Pd2Cu5 (C2/c)

The starting structure is a calculated one from the Alexandria database (agm005531292).

How was it computed?
r2SCAN: meta-GGA DFT (VASP), gave the structure
PBEsol: plane-wave DFT (GPAW), relaxed for itself
SevenNet-l3i5: machine-learned potential, relaxed for itself

Computing times, on virtual CPUs of a shared Intel Xeon server
Method | k-points | One run
r2SCAN (VASP) | 8×8×5 | not given
r2SCAN (GPAW) | 8×8×5 | 18 min on 8 CPUs
PBEsol (GPAW) | 8×8×5 | 5.5 min on 8 CPUs
SevenNet-l3i5 | n/a | 1 s on 1 CPU
One run is the wall time to compute the 14-atom cell from scratch, at fixed geometry with those k-points, plus any analysis of its bands, orbitals and charges, which differs between methods.

The density of states is a broadened average over interpolated bands, and can be 20% or more from the value at the Fermi level itself.

Where are the atoms?
The crystal is monoclinic (C2/c). Its primitive cell in POSCAR format:
Pd2Cu5
1.0
5.8316 -2.225 -0.0197
5.8316 2.225 -0.0197
-0.3319 0 6.7908
Cu Pd
10 4
Direct
0.3253 0.6747 0.75
0.6747 0.3253 0.25
0.8218 0.4753 0.9632
0.1782 0.5247 0.0368
0.5247 0.1782 0.5368
0.4753 0.8218 0.4632
0.0386 0.3877 0.3158
0.9614 0.6123 0.6842
0.6123 0.9614 0.1842
0.3877 0.0386 0.8158
0.8952 0.2566 0.6043
0.1048 0.7434 0.3957
0.7434 0.1048 0.8957
0.2566 0.8952 0.1043

What does the calculation predict?
Formation energy (eV/atom): r2SCAN gives −0.085, PBEsol gives −0.075, SevenNet-l3i5 gives −0.098
Volume per atom (Å³): r2SCAN gives 12.59, PBEsol gives 12.45, SevenNet-l3i5 gives 12.91
Bulk modulus (GPa): SevenNet-l3i5 gives 157
Density of states within 0.4 eV of E_F (states/eV per atom): r2SCAN gives 0.30, PBEsol gives 0.34

It has no band gap in r2SCAN, and the states at the Fermi level are mainly Cu d and Pd d.

What is known of its stability?
At 0 K, SevenNet-l3i5 finds no imaginary vibration at the zone centre.